Relaxed structures: Sc2Ag2SnS6

Films of Sc2Ag2SnS6 with (010) faces were cut to different thicknesses. Each has the bulk's composition, and bare surfaces. Indices refer to the conventional cell of the ordered crystal (C2/m). The in-plane lattice was held at the bulk's, and all atoms relaxed.

Sc2Ag2SnS6 (C2/m), relaxed in r2SCAN+rVV10:
{"group": "C2/m", "cell": {"a": 6.424, "b": 11.2, "c": 6.604, "beta": 107.15}, "sites": [["Ag", "4g", 0, 0.1647, 0], ["S", "4i", 0.2403, 0.5, 0.7274], ["S", "8j", 0.2344, 0.1658, 0.7296], ["Sc", "4h", 0, 0.3324, 0.5], ["Sn", "2c", 0, 0, 0.5]]}

The (010) surface of Sc2Ag2SnS6 (C2/m), 5.6 Å film, relaxed in r2SCAN:
11
Lattice="6.6583 0.2166 0 -1.678 6.225 0 0 0 16.7337" pbc="T T F"
S 1.462 1.777 6.486
S 3.518 4.665 6.486
Sc 3.329 0.108 6.705
Ag -0.839 3.113 6.76
S 4.505 1.539 8.367
Sn 2.49 3.221 8.367
S 0.475 4.903 8.367
Sc 3.329 0.108 10.028
Ag -0.839 3.113 9.974
S 1.462 1.777 10.248
S 3.518 4.665 10.248

The (010) surface of Sc2Ag2SnS6 (C2/m), 5.6 Å film, relaxed in PBEsol:
11
Lattice="6.5006 -0.0003 0 -1.8375 6.1157 0 0 0 16.7337" pbc="T T F"
S 1.339 1.619 6.484
S 3.325 4.496 6.484
Sc 3.25 0 6.69
Ag -0.919 3.058 6.748
S 4.382 1.398 8.367
Sn 2.332 3.058 8.367
S 0.281 4.717 8.367
Sc 3.25 0 10.044
Ag -0.919 3.058 9.986
S 1.339 1.619 10.25
S 3.325 4.496 10.25

The (010) surface of Sc2Ag2SnS6 (C2/m), 5.6 Å film, relaxed in r2SCAN+rVV10:
11
Lattice="6.6057 -0.02 0 -1.8832 6.1421 0 0 0 16.7337" pbc="T T F"
S 1.388 1.6 6.479
S 3.335 4.522 6.479
Sc 3.303 -0.01 6.687
Ag -0.942 3.071 6.7
S 4.424 1.425 8.367
Sn 2.361 3.061 8.367
S 0.298 4.697 8.367
Sc 3.303 -0.01 10.047
Ag -0.942 3.071 10.034
S 1.388 1.6 10.255
S 3.335 4.522 10.255

The (010) surface of Sc2Ag2SnS6 (C2/m), 11.2 Å film, relaxed in r2SCAN:
22
Lattice="6.6583 0.2166 0 -1.678 6.225 0 0 0 22.3092" pbc="T T F"
S 1.426 1.71 6.384
S 3.555 4.732 6.384
Sc 3.329 0.108 6.787
Ag -0.839 3.113 6.888
Sn 2.49 3.221 8.052
S 4.447 1.596 8.381
S 0.533 4.845 8.381
S 1.396 1.83 10.148
S 3.584 4.612 10.148
Sc 3.329 0.108 10.342
Ag -0.839 3.113 10.801
Ag 0 0 11.508
Sc 2.49 3.221 11.967
S 4.423 1.499 12.162
S 0.557 4.942 12.162
S 1.372 1.733 13.928
S 3.608 4.709 13.928
Sn 3.329 0.108 14.257
Ag 0 0 15.421
Sc 2.49 3.221 15.522
S 4.394 1.619 15.925
S 0.587 4.822 15.925

The (010) surface of Sc2Ag2SnS6 (C2/m), 11.2 Å film, relaxed in PBEsol:
22
Lattice="6.5006 -0.0003 0 -1.8375 6.1157 0 0 0 22.3092" pbc="T T F"
S 1.305 1.542 6.397
S 3.358 4.574 6.397
Sc 3.25 0 6.801
Ag -0.919 3.058 6.824
Sn 2.332 3.058 8.075
S 4.333 1.475 8.41
S 0.33 4.64 8.41
S 1.285 1.645 10.14
S 3.379 4.47 10.14
Sc 3.25 0 10.367
Ag -0.919 3.058 10.586
Ag 0 0 11.723
Sc 2.332 3.058 11.942
S 4.297 1.412 12.169
S 0.366 4.703 12.169
S 1.248 1.582 13.899
S 3.415 4.533 13.899
Sn 3.25 0 14.234
Ag 0 0 15.485
Sc 2.332 3.058 15.508
S 4.276 1.516 15.912
S 0.387 4.599 15.912

The (010) surface of Sc2Ag2SnS6 (C2/m), 11.2 Å film, relaxed in r2SCAN+rVV10:
22
Lattice="6.6057 -0.02 0 -1.8832 6.1421 0 0 0 22.3092" pbc="T T F"
S 1.359 1.534 6.388
S 3.363 4.588 6.388
Sc 3.303 -0.01 6.788
Ag -0.942 3.071 6.778
Sn 2.361 3.061 8.078
S 4.378 1.488 8.402
S 0.344 4.634 8.402
S 1.322 1.633 10.133
S 3.4 4.489 10.133
Sc 3.303 -0.01 10.363
Ag -0.942 3.071 10.52
Ag 0 0 11.789
Sc 2.361 3.061 11.946
S 4.342 1.418 12.176
S 0.381 4.704 12.176
S 1.286 1.563 13.907
S 3.437 4.559 13.907
Sn 3.303 -0.01 14.231
Ag 0 0 15.531
Sc 2.361 3.061 15.521
S 4.305 1.517 15.921
S 0.417 4.605 15.921

The (010) surface of Sc2Ag2SnS6 (C2/m), 16.7 Å film, relaxed in r2SCAN:
33
Lattice="6.6583 0.2166 0 -1.678 6.225 0 0 0 27.8846" pbc="T T F"
S 1.431 1.73 6.409
S 3.549 4.712 6.409
Sc 3.329 0.108 6.761
Ag -0.839 3.113 6.838
Sn 2.49 3.221 8.124
S 4.464 1.573 8.364
S 0.516 4.869 8.364
S 1.4 1.84 10.165
S 3.58 4.602 10.165
Sc 3.329 0.108 10.283
Ag -0.839 3.113 10.255
Ag 0 0 11.932
S 4.463 1.524 12.087
Sc 2.49 3.221 12.062
S 0.517 4.918 12.087
Sn 3.329 0.108 13.942
S 1.41 1.751 13.942
S 3.57 4.69 13.942
S 4.463 1.524 15.798
Sc 2.49 3.221 15.822
S 0.517 4.918 15.798
Ag 0 0 15.953
Sc 3.329 0.108 17.601
Ag -0.839 3.113 17.63
S 1.4 1.84 17.72
S 3.58 4.602 17.72
S 4.464 1.573 19.521
S 0.516 4.869 19.521
Sn 2.49 3.221 19.761
Ag -0.839 3.113 21.046
Sc 3.329 0.108 21.124
S 1.431 1.73 21.475
S 3.549 4.712 21.475

The (010) surface of Sc2Ag2SnS6 (C2/m), 16.7 Å film, relaxed in PBEsol:
33
Lattice="6.5006 -0.0003 0 -1.8375 6.1157 0 0 0 27.8846" pbc="T T F"
S 1.307 1.561 6.437
S 3.356 4.555 6.437
Sc 3.25 0 6.787
Ag -0.919 3.058 6.807
Sn 2.332 3.058 8.153
S 4.345 1.449 8.405
S 0.318 4.666 8.405
S 1.28 1.656 10.193
S 3.383 4.459 10.193
Sc 3.25 0 10.329
Ag -0.919 3.058 10.286
Ag 0 0 11.968
S 4.347 1.446 12.1
Sc 2.332 3.058 12.063
S 0.316 4.669 12.1
Sn 3.25 0 13.942
S 1.27 1.584 13.942
S 3.393 4.532 13.942
S 4.347 1.446 15.785
Sc 2.332 3.058 15.822
S 0.316 4.669 15.785
Ag 0 0 15.917
Sc 3.25 0 17.556
Ag -0.919 3.058 17.599
S 1.28 1.656 17.692
S 3.383 4.459 17.692
S 4.345 1.449 19.48
S 0.318 4.666 19.48
Sn 2.332 3.058 19.731
Sc 3.25 0 21.098
Ag -0.919 3.058 21.078
S 1.307 1.561 21.447
S 3.356 4.555 21.447

The (010) surface of Sc2Ag2SnS6 (C2/m), 16.7 Å film, relaxed in r2SCAN+rVV10:
33
Lattice="6.6057 -0.02 0 -1.8832 6.1421 0 0 0 27.8846" pbc="T T F"
S 1.357 1.549 6.405
S 3.365 4.573 6.405
Ag -0.942 3.071 6.745
Sc 3.303 -0.01 6.755
Sn 2.361 3.061 8.125
S 4.387 1.466 8.378
S 0.336 4.656 8.378
S 1.322 1.647 10.161
S 3.4 4.476 10.161
Sc 3.303 -0.01 10.305
Ag -0.942 3.071 10.291
Ag 0 0 11.967
Sc 2.361 3.061 12.047
S 4.385 1.442 12.103
S 0.337 4.68 12.103
Sn 3.303 -0.01 13.942
S 1.316 1.568 13.942
S 3.406 4.554 13.942
S 4.385 1.442 15.782
Sc 2.361 3.061 15.838
S 0.337 4.68 15.782
Ag 0 0 15.917
Sc 3.303 -0.01 17.579
Ag -0.942 3.071 17.594
S 1.322 1.647 17.723
S 3.4 4.476 17.723
S 4.387 1.466 19.507
S 0.336 4.656 19.507
Sn 2.361 3.061 19.759
Sc 3.303 -0.01 21.13
Ag -0.942 3.071 21.14
S 1.357 1.549 21.479
S 3.365 4.573 21.479
